Relaxed structures: ZnO

A uniaxial stress strained ZnO along [001]. Positive strain is tensile. The atoms and the rest of the lattice relaxed, so that the only stress is the imposed one.

ZnO (P42/mnm), -1% uniaxial strain along [001], relaxed in PBE (VASP):
{"group": "P4_2/mnm", "cell": {"a": 5.647, "c": 3.254}, "sites": [["O", "4f", 0.1804, 0.8196, 0.5], ["Zn", "4g", 0.1808, 0.1808, 0.5]]}

ZnO (P42/mnm), +1% uniaxial strain along [001], relaxed in PBE (VASP):
{"group": "P4_2/mnm", "cell": {"a": 5.598, "c": 3.32}, "sites": [["O", "4f", 0.1828, 0.8172, 0.5], ["Zn", "4g", 0.1823, 0.1823, 0.5]]}

ZnO (P42/mnm), +2% uniaxial strain along [001], relaxed in PBE (VASP):
{"group": "P4_2/mnm", "cell": {"a": 5.572, "c": 3.353}, "sites": [["O", "4f", 0.184, 0.816, 0.5], ["Zn", "4g", 0.1831, 0.1831, 0.5]]}

ZnO (P42/mnm), +2% uniaxial strain along [001], other dimensions held, relaxed in PBE (VASP):
{"group": "P4_2/mnm", "cell": {"a": 5.623, "c": 3.353}, "sites": [["O", "4f", 0.1832, 0.8168, 0.5], ["Zn", "4g", 0.1824, 0.1824, 0.5]]}
